Relaxed structures: La3Sn

In La3Sn, every Sn atom was replaced by Al, Ga or Ge. Each began in the structure of La3Sn, and the atoms and the lattice relaxed within its symmetry.

La3Sn (I4/mmm), relaxed in BEEF-vdW (VASP):
{"group": "I4/mmm", "cell": {"a": 4.988, "c": 10.487}, "sites": [["La", "2a", 0, 0, 0], ["La", "4d", 0, 0.5, 0.25], ["Sn", "2b", 0, 0, 0.5]]}

La3Sn (I4/mmm), relaxed in AM05 (VASP):
{"group": "I4/mmm", "cell": {"a": 4.888, "c": 10.169}, "sites": [["La", "2a", 0, 0, 0], ["La", "4d", 0, 0.5, 0.25], ["Sn", "2b", 0, 0, 0.5]]}

La3Sn (I4/mmm), relaxed in r2SCAN (our DFT code):
{"group": "I4/mmm", "cell": {"a": 4.956, "c": 10.468}, "sites": [["La", "2a", 0, 0, 0], ["La", "4d", 0, 0.5, 0.25], ["Sn", "2b", 0, 0, 0.5]]}

La3Al (I4/mmm), relaxed in PBEsol (our DFT code):
{"group": "I4/mmm", "cell": {"a": 4.816, "c": 9.907}, "sites": [["Al", "2b", 0, 0, 0.5], ["La", "2a", 0, 0, 0], ["La", "4d", 0, 0.5, 0.25]]}

La3Al (I4/mmm), relaxed in BEEF-vdW (VASP):
{"group": "I4/mmm", "cell": {"a": 4.922, "c": 10.224}, "sites": [["Al", "2b", 0, 0, 0.5], ["La", "2a", 0, 0, 0], ["La", "4d", 0, 0.5, 0.25]]}

La3Al (I4/mmm), relaxed in AM05 (VASP):
{"group": "I4/mmm", "cell": {"a": 4.822, "c": 9.929}, "sites": [["Al", "2b", 0, 0, 0.5], ["La", "2a", 0, 0, 0], ["La", "4d", 0, 0.5, 0.25]]}

La3Al (I4/mmm), relaxed in r2SCAN (our DFT code):
{"group": "I4/mmm", "cell": {"a": 4.9, "c": 10.197}, "sites": [["Al", "2b", 0, 0, 0.5], ["La", "2a", 0, 0, 0], ["La", "4d", 0, 0.5, 0.25]]}

La3Ga (I4/mmm), unstable to distortion according to a learned potential, relaxed in BEEF-vdW (VASP):
{"group": "I4/mmm", "cell": {"a": 4.882, "c": 10.251}, "sites": [["Ga", "2b", 0, 0, 0.5], ["La", "2a", 0, 0, 0], ["La", "4d", 0, 0.5, 0.25]]}

La3Ga (I4/mmm), unstable to distortion according to a learned potential, relaxed in AM05 (VASP):
{"group": "I4/mmm", "cell": {"a": 4.769, "c": 9.89}, "sites": [["Ga", "2b", 0, 0, 0.5], ["La", "2a", 0, 0, 0], ["La", "4d", 0, 0.5, 0.25]]}

La3Ga (I4/mmm), unstable to distortion according to a learned potential, relaxed in r2SCAN (our DFT code):
{"group": "I4/mmm", "cell": {"a": 4.839, "c": 10.176}, "sites": [["Ga", "2b", 0, 0, 0.5], ["La", "2a", 0, 0, 0], ["La", "4d", 0, 0.5, 0.25]]}

La3Ge (I4/mmm), unstable to distortion according to a learned potential, relaxed in BEEF-vdW (VASP):
{"group": "I4/mmm", "cell": {"a": 4.831, "c": 10.252}, "sites": [["Ge", "2b", 0, 0, 0.5], ["La", "2a", 0, 0, 0], ["La", "4d", 0, 0.5, 0.25]]}

La3Ge (I4/mmm), unstable to distortion according to a learned potential, relaxed in AM05 (VASP):
{"group": "I4/mmm", "cell": {"a": 4.73, "c": 9.894}, "sites": [["Ge", "2b", 0, 0, 0.5], ["La", "2a", 0, 0, 0], ["La", "4d", 0, 0.5, 0.25]]}

La3Ge (I4/mmm), unstable to distortion according to a learned potential, relaxed in r2SCAN (our DFT code):
{"group": "I4/mmm", "cell": {"a": 4.792, "c": 10.204}, "sites": [["Ge", "2b", 0, 0, 0.5], ["La", "2a", 0, 0, 0], ["La", "4d", 0, 0.5, 0.25]]}

La3Ge (I4/mmm), held on the lattice of La3Sn, relaxed in PBEsol (our DFT code):
{"group": "I4/mmm", "cell": {"a": 4.878, "c": 10.149}, "sites": [["Ge", "2b", 0, 0, 0.5], ["La", "2a", 0, 0, 0], ["La", "4d", 0, 0.5, 0.25]]}

La3Ge (I4/mmm), held on the lattice of La3Sn, relaxed in BEEF-vdW (VASP):
{"group": "I4/mmm", "cell": {"a": 4.988, "c": 10.487}, "sites": [["Ge", "2b", 0, 0, 0.5], ["La", "2a", 0, 0, 0], ["La", "4d", 0, 0.5, 0.25]]}

La3Ge (I4/mmm), held on the lattice of La3Sn, relaxed in AM05 (VASP):
{"group": "I4/mmm", "cell": {"a": 4.888, "c": 10.169}, "sites": [["Ge", "2b", 0, 0, 0.5], ["La", "2a", 0, 0, 0], ["La", "4d", 0, 0.5, 0.25]]}

La3Ge (I4/mmm), held on the lattice of La3Sn, relaxed in r2SCAN (our DFT code):
{"group": "I4/mmm", "cell": {"a": 4.956, "c": 10.467}, "sites": [["Ge", "2b", 0, 0, 0.5], ["La", "2a", 0, 0, 0], ["La", "4d", 0, 0.5, 0.25]]}
